CoAgCu4 (Pm)

CoAgCu4 was derived from NiAgCu4 (Pm; itself made from Cu by substitution) by replacing Ni by Co.

Method
PBEsol: plane-wave DFT (VASP), gave the structure
SevenNet-l3i5: machine-learned potential, relaxed for itself

Computing times, on virtual CPUs of a shared server
Method | k-points | One run
PBEsol (VASP) | 8×13×6 | 4.7 min on 4 CPUs
SevenNet-l3i5 | n/a | under 1 s on 1 CPU
One run is the wall time to compute the 6-atom cell from scratch, at fixed geometry with those k-points, plus any analysis of its bands, orbitals and charges, which differs between methods.

The density of states is a broadened average over interpolated bands, and can be 20% or more from the value at the Fermi level itself. The spins were started parallel, and another order may lie lower.

Structure
The crystal is monoclinic (Pm). Its primitive cell in fractional coordinates:
a, b, c = 4.475, 2.574, 6.322 Å; α, β, γ = 90°, 88.95°, 90°
Co 0.3233 0 0.3308
Cu 0.0106 0 0.0017
Cu 0.4968 0.5 0.0167
Cu 0.8361 0.5 0.3207
Cu 0.1668 0.5 0.6617
Ag 0.6664 0 0.6684

Stability
At 0 K, SevenNet-l3i5 finds no imaginary vibration in a supercell of 48 atoms. In PBEsol it is unstable against its elements.

Properties
Property | PBEsol | SevenNet-l3i5
Formation energy (eV/atom) | 0.165 | 0.140
Spin moment per atom (μB) | 0.22 | n/a
Volume per atom (Å³) | 12.14 | 12.77
Bulk modulus (GPa) | n/a | 142
Density of states at E_F (states/eV per atom) | 0.59 | n/a

It has no band gap in PBEsol, and the states at the Fermi level are mainly Co d and Cu d.